Relaxed structures from a DFT study of interstitial W in GaAs (F-43m); neutral

They can include metastable forms, forms that only their symmetry keeps from distorting, and reference structures, such as a clean host or a free molecule. Many lattices were held, and may come from another functional.

A supercell with the defect (32 As, 32 Ga and 1 W atoms), relaxed in r2SCAN:
65
Lattice="0 11.3437 0 -11.3437 0 0 0 0 11.3437" pbc="T T T"
Ga -2.828 2.846 0.009
Ga -0.009 5.664 0.009
Ga -8.499 8.517 0.009
Ga -5.68 11.335 0.009
Ga -8.448 2.896 0.059
Ga -0.06 11.285 0.059
As -9.926 1.419 1.445
As -4.254 1.419 1.412
As -7.059 4.285 1.448
As -1.426 4.262 1.425
As -9.926 7.09 1.412
As -4.254 7.091 1.416
As -7.082 9.919 1.425
As -1.449 9.896 1.448
Ga -2.845 0.016 2.844
Ga -5.664 2.821 2.844
Ga -0.009 2.846 2.827
Ga -8.523 5.681 2.844
Ga -2.84 5.676 2.839
Ga -11.328 8.5 2.844
Ga -5.668 8.504 2.84
Ga -8.499 11.335 2.828
As -7.096 1.419 4.254
As -1.412 1.419 4.253
As -9.926 4.249 4.254
As -4.254 4.253 4.253
As -7.091 7.09 4.254
As -1.417 7.09 4.254
As -9.926 9.932 4.254
As -4.254 9.928 4.254
Ga -5.664 0.016 5.663
Ga -8.499 2.846 5.68
Ga -2.845 2.821 5.663
Ga -11.329 5.681 5.663
Ga -5.668 5.676 5.668
Ga -8.523 8.5 5.663
Ga -2.84 8.504 5.667
Ga -0.01 11.335 5.679
As -9.926 1.418 7.062
As -4.254 1.419 7.095
As -7.082 4.262 7.082
As -1.449 4.285 7.059
As -9.926 7.091 7.095
As -4.254 7.09 7.091
As -7.06 9.896 7.059
As -1.426 9.919 7.082
Ga -0.06 2.895 8.448
Ga -8.448 11.285 8.448
Ga -5.68 2.846 8.498
Ga -8.499 5.664 8.498
Ga -2.845 5.681 8.523
Ga -5.664 8.5 8.523
Ga -0.009 8.517 8.499
Ga -2.828 11.335 8.498
W -9.926 1.419 9.926
As -7.062 1.418 9.925
As -1.446 1.418 9.925
As -4.254 4.249 9.925
As -9.926 4.282 9.925
As -7.096 7.091 9.925
As -1.412 7.091 9.925
As -9.926 9.899 9.926
As -4.254 9.932 9.925
Ga -5.664 5.681 11.328
Ga -2.844 8.5 11.328

A supercell with the defect (108 As, 108 Ga and 1 W atoms), relaxed in r2SCAN:
217
Lattice="0 17.0155 0 -17.0155 0 0 0 0 17.0155" pbc="T T T"
Ga -5.67 0.001 -0.001
Ga -8.509 2.835 0
Ga -2.829 2.85 0.009
Ga -5.676 5.675 0.001
Ga -0.013 5.666 0.013
Ga -14.18 8.507 0
Ga -8.505 8.511 -0.001
Ga -2.838 8.512 0.001
Ga -11.341 11.34 0.001
Ga -5.673 11.343 0
Ga 0.001 11.346 -0.001
Ga -14.166 14.187 0.009
Ga -8.503 14.178 0.001
Ga -11.35 17.003 0.013
Ga -14.121 2.894 0.062
Ga -0.058 16.957 0.058
As -15.598 1.417 1.45
As -9.922 1.411 1.418
As -4.257 1.426 1.416
As -12.729 4.286 1.45
As -7.093 4.255 1.419
As -1.429 4.265 1.429
As -15.605 7.094 1.418
As -9.922 7.094 1.418
As -4.257 7.093 1.419
As -12.761 9.922 1.419
As -7.089 9.926 1.419
As -1.419 9.929 1.419
As -15.59 12.759 1.416
As -9.922 12.758 1.419
As -4.256 12.759 1.417
As -12.751 15.586 1.429
As -7.086 15.597 1.419
As -1.449 15.567 1.449
Ga -8.503 -0.001 2.838
Ga -2.847 0.018 2.847
Ga -11.331 2.821 2.848
Ga -5.676 2.838 2.837
Ga -0.009 2.85 2.829
Ga -14.195 5.685 2.848
Ga -8.508 5.673 2.836
Ga -2.846 5.681 2.846
Ga -11.343 8.508 2.836
Ga -5.673 8.51 2.837
Ga -0.001 8.512 2.838
Ga -14.178 11.34 2.837
Ga -8.506 11.343 2.837
Ga -2.836 11.345 2.836
Ga -16.998 14.168 2.847
Ga -11.335 14.17 2.846
Ga -5.671 14.18 2.836
Ga -14.166 17.007 2.829
As -12.762 1.412 4.259
As -7.09 1.418 4.256
As -1.416 1.426 4.257
As -15.603 4.254 4.259
As -9.922 4.254 4.257
As -4.258 4.254 4.258
As -12.761 7.093 4.257
As -7.09 7.091 4.255
As -1.419 7.093 4.258
As -15.598 9.926 4.256
As -9.925 9.925 4.255
As -4.254 9.927 4.254
As -12.762 12.758 4.258
As -7.089 12.762 4.254
As -1.417 12.759 4.256
As -15.59 15.6 4.257
As -9.922 15.597 4.258
As -4.256 15.598 4.256
Ga -11.341 -0.001 5.676
Ga -5.673 0.001 5.673
Ga 0.001 0.001 5.67
Ga -14.18 2.836 5.671
Ga -8.506 2.837 5.674
Ga -2.837 2.838 5.676
Ga -11.343 5.672 5.672
Ga -5.673 5.674 5.673
Ga -0.001 5.675 5.676
Ga -14.179 8.51 5.674
Ga -8.507 8.508 5.672
Ga -2.837 8.51 5.673
Ga -11.342 11.342 5.673
Ga -5.671 11.344 5.671
Ga 0.001 11.343 5.673
Ga -14.178 14.179 5.676
Ga -8.506 14.179 5.673
Ga -2.836 14.18 5.671
As -15.598 1.418 7.09
As -9.924 1.418 7.091
As -4.256 1.418 7.09
As -12.761 4.255 7.087
As -7.09 4.255 7.09
As -1.419 4.255 7.093
As -15.597 7.092 7.091
As -9.925 7.09 7.09
As -4.255 7.091 7.091
As -12.76 9.925 7.09
As -7.09 9.926 7.09
As -1.419 9.926 7.089
As -15.598 12.759 7.09
As -9.925 12.761 7.091
As -4.254 12.762 7.089
As -12.761 15.597 7.093
As -7.089 15.597 7.089
As -1.419 15.597 7.086
Ga -14.18 0 8.509
Ga -8.505 0.001 8.505
Ga -2.838 -0.001 8.504
Ga -11.343 2.838 8.505
Ga -5.674 2.837 8.506
Ga 0 2.835 8.509
Ga -14.178 5.673 8.505
Ga -8.507 5.673 8.507
Ga -2.836 5.673 8.508
Ga -11.343 8.509 8.507
Ga -5.672 8.508 8.507
Ga 0.001 8.511 8.505
Ga -14.179 11.342 8.506
Ga -8.507 11.344 8.507
Ga -2.837 11.343 8.506
Ga -11.343 14.18 8.508
Ga -5.673 14.179 8.506
Ga -0.001 14.178 8.504
As -12.764 1.424 9.923
As -7.091 1.418 9.924
As -1.418 1.411 9.922
As -15.591 4.251 9.923
As -9.924 4.254 9.924
As -4.257 4.254 9.923
As -12.762 7.092 9.924
As -7.09 7.09 9.926
As -1.418 7.094 9.922
As -15.597 9.925 9.924
As -9.925 9.926 9.926
As -4.255 9.925 9.925
As -12.761 12.758 9.923
As -7.09 12.761 9.925
As -1.419 12.758 9.923
As -15.605 15.598 9.922
As -9.922 15.598 9.922
As -4.257 15.597 9.923
Ga -11.331 0.016 11.331
Ga -5.676 -0.001 11.341
Ga -8.505 2.838 11.343
Ga -2.848 2.821 11.331
Ga -17 5.685 11.331
Ga -11.336 5.68 11.336
Ga -5.672 5.672 11.343
Ga -14.178 8.511 11.343
Ga -8.507 8.509 11.343
Ga -2.836 8.508 11.343
Ga -11.343 11.344 11.343
Ga -5.673 11.342 11.342
Ga -0.001 11.34 11.341
Ga -14.195 14.168 11.331
Ga -8.508 14.18 11.343
Ga -2.846 14.17 11.335
Ga -14.171 2.845 11.354
Ga -0.013 17.003 11.35
As -15.603 1.413 12.734
As -1.45 4.286 12.729
As -12.729 15.566 12.729
As -9.923 1.424 12.764
As -4.259 1.412 12.762
As -12.753 4.263 12.753
As -7.087 4.255 12.761
As -15.591 7.093 12.764
As -9.924 7.092 12.762
As -4.257 7.093 12.761
As -12.761 9.928 12.761
As -7.09 9.925 12.76
As -1.419 9.922 12.761
As -15.603 12.757 12.762
As -9.922 12.758 12.761
As -4.258 12.758 12.762
As -7.093 15.597 12.761
As -1.429 15.586 12.751
Ga -0.062 2.894 14.121
Ga -14.121 16.953 14.121
Ga -8.509 0 14.18
Ga -11.354 2.845 14.171
Ga -5.671 2.836 14.18
Ga -14.171 5.662 14.171
Ga -8.505 5.673 14.178
Ga -2.848 5.685 14.195
Ga -11.343 8.511 14.178
Ga -5.674 8.51 14.179
Ga 0 8.507 14.18
Ga -14.18 11.345 14.18
Ga -8.506 11.342 14.179
Ga -2.837 11.34 14.178
Ga -11.331 14.168 14.195
Ga -5.676 14.179 14.178
Ga -0.009 14.187 14.166
Ga -2.829 17.007 14.166
W -15.602 1.413 15.603
As -12.734 1.413 15.603
As -7.09 1.418 15.598
As -1.45 1.417 15.599
As -15.603 4.281 15.603
As -9.923 4.251 15.591
As -4.259 4.254 15.603
As -12.764 7.092 15.591
As -7.091 7.092 15.597
As -1.418 7.094 15.605
As -15.598 9.926 15.598
As -9.924 9.925 15.597
As -4.256 9.926 15.598
As -12.762 12.757 15.603
As -7.09 12.759 15.598
As -1.416 12.759 15.59
As -15.598 15.566 15.599
As -9.922 15.598 15.605
As -4.257 15.6 15.59
Ga -11.331 5.685 17
Ga -2.847 14.168 16.998

A supercell with the defect (32 As, 32 Ga and 1 W atoms), relaxed in HSE06 with r2SCAN's correction to the forces for the k-mesh:
65
Lattice="0 11.3332 0 -11.3332 0 0 0 0 11.3332" pbc="T T T"
Ga -2.822 2.84 0.008
Ga -0.008 5.654 0.008
Ga -8.494 8.511 0.008
Ga -5.679 11.325 0.009
Ga -8.44 2.894 0.059
Ga -0.06 11.274 0.061
As -9.914 1.419 1.435
As -4.25 1.417 1.409
As -7.052 4.282 1.449
As -1.424 4.257 1.424
As -9.917 7.084 1.409
As -4.25 7.084 1.416
As -7.076 9.909 1.425
As -1.448 9.885 1.449
Ga -2.843 0.016 2.843
Ga -5.659 2.817 2.843
Ga -0.008 2.84 2.822
Ga -8.517 5.675 2.843
Ga -2.838 5.67 2.838
Ga -11.318 8.491 2.843
Ga -5.664 8.496 2.838
Ga -8.494 11.325 2.823
As -7.091 1.417 4.25
As -1.409 1.417 4.25
As -9.917 4.243 4.25
As -4.25 4.249 4.25
As -7.085 7.084 4.25
As -1.415 7.084 4.25
As -9.917 9.925 4.25
As -4.25 9.918 4.25
Ga -5.659 0.015 5.659
Ga -8.493 2.841 5.678
Ga -2.843 2.817 5.659
Ga -11.319 5.675 5.659
Ga -5.664 5.67 5.664
Ga -8.517 8.491 5.659
Ga -2.838 8.496 5.664
Ga -0.009 11.325 5.679
As -9.916 1.418 7.064
As -4.25 1.417 7.091
As -7.076 4.258 7.076
As -1.448 4.282 7.052
As -9.917 7.084 7.091
As -4.25 7.084 7.085
As -7.052 9.886 7.052
As -1.424 9.909 7.076
Ga -0.059 2.893 8.44
Ga -8.44 11.275 8.441
Ga -5.678 2.841 8.493
Ga -8.493 5.656 8.493
Ga -2.843 5.675 8.517
Ga -5.659 8.491 8.517
Ga -0.008 8.511 8.494
Ga -2.823 11.325 8.494
W -9.917 1.417 9.917
As -7.063 1.418 9.916
As -1.435 1.419 9.915
As -4.25 4.243 9.917
As -9.915 4.27 9.916
As -7.091 7.084 9.917
As -1.409 7.084 9.917
As -9.914 9.899 9.915
As -4.25 9.925 9.917
Ga -5.659 5.675 11.319
Ga -2.842 8.491 11.318

A supercell with the defect (32 As, 32 Ga and 1 W atoms), relaxed in PBEsol with r2SCAN's correction to the forces for the k-mesh:
65
Lattice="0 11.3667 0 -11.3667 0 0 0 0 11.3667" pbc="T T T"
Ga -2.825 2.848 0.007
Ga -0.007 5.666 0.007
Ga -8.519 8.542 0.007
Ga -5.701 11.36 0.007
Ga -8.457 2.91 0.069
Ga -0.069 11.298 0.069
As -9.945 1.421 1.422
As -4.262 1.421 1.408
As -1.43 4.272 1.43
As -9.945 7.105 1.408
As -4.262 7.105 1.419
As -7.094 9.937 1.43
As -7.066 4.301 1.459
As -1.459 9.908 1.459
Ga -0.007 2.848 2.825
Ga -2.847 5.688 2.847
Ga -5.679 8.519 2.847
Ga -8.519 11.36 2.825
Ga -2.852 0.019 2.852
Ga -5.673 2.822 2.852
Ga -8.545 5.693 2.852
Ga -11.348 8.514 2.852
As -7.116 1.421 4.262
As -1.408 1.421 4.262
As -9.945 4.251 4.262
As -4.262 4.261 4.262
As -7.106 7.105 4.262
As -1.419 7.105 4.262
As -4.262 9.948 4.262
As -9.945 9.958 4.262
Ga -5.673 0.019 5.673
Ga -8.519 2.848 5.701
Ga -2.852 2.822 5.673
Ga -11.348 5.693 5.673
Ga -5.679 5.688 5.679
Ga -8.545 8.514 5.673
Ga -2.847 8.519 5.679
Ga -0.007 11.36 5.701
As -9.945 1.421 7.102
As -4.262 1.421 7.116
As -7.094 4.272 7.094
As -1.459 4.301 7.066
As -9.945 7.105 7.116
As -4.262 7.105 7.106
As -7.066 9.908 7.066
As -1.43 9.937 7.094
Ga -5.701 2.848 8.519
Ga -0.069 2.91 8.457
Ga -8.519 5.666 8.519
Ga -2.852 5.693 8.545
Ga -5.673 8.514 8.545
Ga -0.007 8.542 8.519
Ga -8.457 11.298 8.457
Ga -2.825 11.36 8.519
W -9.946 1.421 9.946
As -7.102 1.421 9.945
As -1.422 1.421 9.945
As -9.945 4.264 9.945
As -4.262 4.251 9.945
As -7.116 7.105 9.945
As -1.408 7.105 9.945
As -9.945 9.945 9.945
As -4.262 9.958 9.945
Ga -5.673 5.693 11.347
Ga -2.852 8.514 11.347
